Relaxed structures: Sc2MnRh5B2

In Sc2MnRh5B2, one Mn atom in 4 was replaced by V, Cr or Co. All runs used one cell of 40 atoms, in which the atoms and the lattice relaxed.

Sc2MnRh5B2 (P4/mbm), spin-polarized, not the ground state, relaxed in r2SCAN:
{"group": "P4/mbm", "cell": {"a": 9.321, "c": 3.052}, "sites": [["B", "4g", 0.1247, 0.3753, 0], ["Mn", "2a", 0, 0, 0], ["Rh", "2c", 0, 0.5, 0.5], ["Rh", "8j", 0.0707, 0.2188, 0.5], ["Sc", "4g", 0.1757, 0.6757, 0]]}

Sc2MnRh5B2 (P4/mbm), spin-polarized, not the ground state, relaxed in PBEsol:
{"group": "P4/mbm", "cell": {"a": 9.233, "c": 3.037}, "sites": [["B", "4g", 0.1248, 0.3752, 0], ["Mn", "2a", 0, 0, 0], ["Rh", "2c", 0, 0.5, 0.5], ["Rh", "8j", 0.0705, 0.2173, 0.5], ["Sc", "4g", 0.1756, 0.6756, 0]]}

Sc2MnRh5B2 (P4/mbm), spin-polarized, not the ground state, relaxed in r2SCAN+rVV10:
{"group": "P4/mbm", "cell": {"a": 9.29, "c": 3.044}, "sites": [["B", "4g", 0.1247, 0.3753, 0], ["Mn", "2a", 0, 0, 0], ["Rh", "2c", 0, 0.5, 0.5], ["Rh", "8j", 0.0706, 0.2184, 0.5], ["Sc", "4g", 0.1756, 0.6756, 0]]}

V substituting for Mn in Sc2MnRh5B2 (P4/mbm), 1 in 4, spin-polarized, not the ground state, relaxed in r2SCAN:
{"group": "P4/m", "cell": {"a": 9.313, "c": 6.107}, "sites": [["B", "4j", 0.1264, 0.3784, 0], ["B", "4k", 0.1248, 0.3757, 0.5], ["Mn", "1b", 0, 0, 0.5], ["Mn", "1c", 0.5, 0.5, 0], ["Mn", "1d", 0.5, 0.5, 0.5], ["Rh", "4i", 0, 0.5, 0.2517], ["Rh", "8l", 0.0692, 0.217, 0.2409], ["Rh", "8l", 0.281, 0.4279, 0.2521], ["Sc", "4j", 0.1787, 0.6711, 0], ["Sc", "4k", 0.173, 0.6789, 0.5], ["V", "1a", 0, 0, 0]]}

V substituting for Mn in Sc2MnRh5B2 (P4/mbm), 1 in 4, spin-polarized, not the ground state, relaxed in PBEsol:
{"group": "P4/m", "cell": {"a": 9.22, "c": 6.092}, "sites": [["B", "4j", 0.1268, 0.3783, 0], ["B", "4k", 0.1251, 0.3757, 0.5], ["Mn", "1b", 0, 0, 0.5], ["Mn", "1c", 0.5, 0.5, 0], ["Mn", "1d", 0.5, 0.5, 0.5], ["Rh", "4i", 0, 0.5, 0.2513], ["Rh", "8l", 0.0694, 0.216, 0.2428], ["Rh", "8l", 0.2825, 0.4282, 0.2521], ["Sc", "4j", 0.1783, 0.6716, 0], ["Sc", "4k", 0.1735, 0.678, 0.5], ["V", "1a", 0, 0, 0]]}

V substituting for Mn in Sc2MnRh5B2 (P4/mbm), 1 in 4, spin-polarized, not the ground state, relaxed in r2SCAN+rVV10:
{"group": "P4/m", "cell": {"a": 9.285, "c": 6.089}, "sites": [["B", "4j", 0.1265, 0.3784, 0], ["B", "4k", 0.1249, 0.3756, 0.5], ["Mn", "1b", 0, 0, 0.5], ["Mn", "1c", 0.5, 0.5, 0], ["Mn", "1d", 0.5, 0.5, 0.5], ["Rh", "4i", 0, 0.5, 0.2517], ["Rh", "8l", 0.0692, 0.2167, 0.2411], ["Rh", "8l", 0.2814, 0.4281, 0.252], ["Sc", "4j", 0.1786, 0.6712, 0], ["Sc", "4k", 0.1732, 0.6786, 0.5], ["V", "1a", 0, 0, 0]]}

Cr substituting for Mn in Sc2MnRh5B2 (P4/mbm), 1 in 4, spin-polarized, not the ground state, relaxed in r2SCAN:
{"group": "P4/m", "cell": {"a": 9.324, "c": 6.098}, "sites": [["B", "4j", 0.126, 0.3775, 0], ["B", "4k", 0.1244, 0.3746, 0.5], ["Cr", "1a", 0, 0, 0], ["Mn", "1b", 0, 0, 0.5], ["Mn", "1c", 0.5, 0.5, 0], ["Mn", "1d", 0.5, 0.5, 0.5], ["Rh", "4i", 0, 0.5, 0.2512], ["Rh", "8l", 0.0706, 0.2189, 0.2448], ["Rh", "8l", 0.2811, 0.4293, 0.2513], ["Sc", "4j", 0.1771, 0.6739, 0], ["Sc", "4k", 0.1739, 0.6784, 0.5]]}

Cr substituting for Mn in Sc2MnRh5B2 (P4/mbm), 1 in 4, spin-polarized, not the ground state, relaxed in PBEsol:
{"group": "P4/m", "cell": {"a": 9.226, "c": 6.08}, "sites": [["B", "4j", 0.1267, 0.3783, 0], ["B", "4k", 0.1241, 0.3737, 0.5], ["Cr", "1a", 0, 0, 0], ["Mn", "1b", 0, 0, 0.5], ["Mn", "1c", 0.5, 0.5, 0], ["Mn", "1d", 0.5, 0.5, 0.5], ["Rh", "4i", 0, 0.5, 0.2514], ["Rh", "8l", 0.0702, 0.217, 0.2431], ["Rh", "8l", 0.2826, 0.4291, 0.2522], ["Sc", "4j", 0.1777, 0.6729, 0], ["Sc", "4k", 0.1733, 0.6784, 0.5]]}

Cr substituting for Mn in Sc2MnRh5B2 (P4/mbm), 1 in 4, spin-polarized, not the ground state, relaxed in r2SCAN+rVV10:
{"group": "P4/m", "cell": {"a": 9.294, "c": 6.084}, "sites": [["B", "4j", 0.126, 0.3775, 0], ["B", "4k", 0.1244, 0.3745, 0.5], ["Cr", "1a", 0, 0, 0], ["Mn", "1b", 0, 0, 0.5], ["Mn", "1c", 0.5, 0.5, 0], ["Mn", "1d", 0.5, 0.5, 0.5], ["Rh", "4i", 0, 0.5, 0.2512], ["Rh", "8l", 0.0705, 0.2184, 0.2447], ["Rh", "8l", 0.2815, 0.4294, 0.2513], ["Sc", "4j", 0.1769, 0.6741, 0], ["Sc", "4k", 0.1739, 0.6782, 0.5]]}

Co substituting for Mn in Sc2MnRh5B2 (P4/mbm), 1 in 4, spin-polarized, not the ground state, relaxed in r2SCAN:
{"group": "P4/m", "cell": {"a": 9.303, "c": 6.105}, "sites": [["B", "4j", 0.1251, 0.3768, 0], ["B", "4k", 0.1229, 0.3715, 0.5], ["Co", "1a", 0, 0, 0], ["Mn", "1b", 0, 0, 0.5], ["Mn", "1c", 0.5, 0.5, 0], ["Mn", "1d", 0.5, 0.5, 0.5], ["Rh", "4i", 0, 0.5, 0.2512], ["Rh", "8l", 0.0698, 0.2172, 0.2435], ["Rh", "8l", 0.281, 0.4283, 0.2518], ["Sc", "4j", 0.1782, 0.6721, 0], ["Sc", "4k", 0.174, 0.6774, 0.5]]}

Co substituting for Mn in Sc2MnRh5B2 (P4/mbm), 1 in 4, spin-polarized, not the ground state, relaxed in PBEsol:
{"group": "P4/m", "cell": {"a": 9.217, "c": 6.073}, "sites": [["B", "4j", 0.1254, 0.3767, 0], ["B", "4k", 0.1231, 0.3715, 0.5], ["Co", "1a", 0, 0, 0], ["Mn", "1b", 0, 0, 0.5], ["Mn", "1c", 0.5, 0.5, 0], ["Mn", "1d", 0.5, 0.5, 0.5], ["Rh", "4i", 0, 0.5, 0.251], ["Rh", "8l", 0.0701, 0.2164, 0.2446], ["Rh", "8l", 0.2826, 0.429, 0.2518], ["Sc", "4j", 0.1772, 0.6735, 0], ["Sc", "4k", 0.1742, 0.6773, 0.5]]}

Co substituting for Mn in Sc2MnRh5B2 (P4/mbm), 1 in 4, spin-polarized, not the ground state, relaxed in r2SCAN+rVV10:
{"group": "P4/m", "cell": {"a": 9.276, "c": 6.086}, "sites": [["B", "4j", 0.1252, 0.3769, 0], ["B", "4k", 0.123, 0.3715, 0.5], ["Co", "1a", 0, 0, 0], ["Mn", "1b", 0, 0, 0.5], ["Mn", "1c", 0.5, 0.5, 0], ["Mn", "1d", 0.5, 0.5, 0.5], ["Rh", "4i", 0, 0.5, 0.2512], ["Rh", "8l", 0.0697, 0.2168, 0.2436], ["Rh", "8l", 0.2814, 0.4285, 0.2518], ["Sc", "4j", 0.1782, 0.6721, 0], ["Sc", "4k", 0.174, 0.6774, 0.5]]}
